Computed properties of Sn2Ge3Se2Te3 (R3m)

The starting structure is that of GeTe (Fm-3m), with 2/5 of the Ge replaced by Sn and 2/5 of the Te replaced by Se in one ordered arrangement.

Method
Our DFT code relaxed the cell in r2SCAN, with our DFT code's soft PAW datasets, plane waves to 500 eV, Gaussian smearing of 0.1 eV. A copy was also relaxed with PBEsol (our DFT code) and the machine-learned potential PET-OMat-S.

Computing times, on virtual CPUs of a shared AMD EPYC server
Method | k-points | One run
r2SCAN (our DFT code) | 9×9×9 | 4.4 min on 2 CPUs
r2SCAN (VASP) | 9×9×9 | not given
PBEsol (our DFT code) | 9×9×9 | 3.2 min on 1 CPU
TM (VASP) | 9×9×9 | not given
r2SCAN+rVV10 (our DFT code) | 9×9×9 | 1.7 min on 2 CPUs
SCAN0 (VASP) | 4×4×4 | not given
HSE06 (our DFT code) | 9×9×9 | 1.8 min on 16 CPUs
G0W0@r2SCAN (VASP) | 4×4×4 | not given
PET-OMat-S | n/a | 1.1 s on 1 CPU
One run is the wall time to compute the 10-atom cell from scratch, at fixed geometry with those k-points, plus any analysis of its bands, orbitals and charges, which differs between methods. Semilocal runs correct the energies, forces and stresses of SCAN0 (VASP) for a coarse k-mesh, and a single run's time leaves them out.

Spin-orbit coupling is left out of the properties listed below, though the crystal holds Te.

Structure
The crystal is trigonal (R3m). Its primitive cell in extended XYZ format, in Å:
10
Lattice="-4.1956 0 0 2.0978 -3.6335 0 2.0978 1.2112 18.4609" pbc="T T T"
Ge 0 0 0.313
Ge 0 -2.422 7.209
Ge -2.098 -1.211 3.967
Se 0 0 16.706
Se 0 0 5.179
Sn 2.098 -1.211 15.269
Sn 0 0 11.132
Te 0 -2.422 12.848
Te -2.098 -1.211 8.675
Te 0 -2.422 1.775

Ge has 3 Se at 2.71 to 3.18 and 3 Te at 2.83 to 3.27 Å.

Properties
Property | r2SCAN | PBEsol | PET-OMat-S
Band gap (eV) | 0.30 | 0.19 | n/a
Formation energy (eV/atom) | −0.156 | −0.215 | −0.213
Volume per atom (Å³) | 28.14 | 26.20 | 28.39
Bulk modulus (GPa) | n/a | n/a | 30
Harmonic-mean electron mass (m_e) | 0.246 | n/a | n/a

In r2SCAN the gap is indirect; the conduction edge is mainly Ge p and Sn p. SCAN0 typically makes a semiconductor's gap 0.7 eV too wide. The hybrid SCAN0 in the program VASP disagrees on the band gap, giving 0.97 eV. r2SCAN+rVV10 in our DFT code disagrees on the harmonic-mean electron mass, giving 0.344 m_e.

Stability
At 0 K, PET-OMat-S finds no imaginary vibration in a supercell of 40 atoms.